Relaxed structures: Al6BP7

In Al6BP7, every P atom was replaced by As or Sb. Each began in the structure of Al6BP7, and the atoms and the lattice relaxed within its symmetry.

Al6BAs7 (R3m), relaxed in PBEsol:
{"group": "R3m", "cell": {"a": 3.927, "c": 67.82}, "sites": [["Al", "3a", 0, 0, 0.1435], ["Al", "3a", 0, 0, 0.4279], ["Al", "3a", 0, 0, 0.5745], ["Al", "3a", 0, 0, 0.7124], ["Al", "3a", 0, 0, 0.859], ["Al", "3a", 0, 0, 0.9969], ["As", "3a", 0, 0, 0.1074], ["As", "3a", 0, 0, 0.254], ["As", "3a", 0, 0, 0.3918], ["As", "3a", 0, 0, 0.5384], ["As", "3a", 0, 0, 0.6763], ["As", "3a", 0, 0, 0.8229], ["As", "3a", 0, 0, 0.9605], ["B", "3a", 0, 0, 0.2845]]}
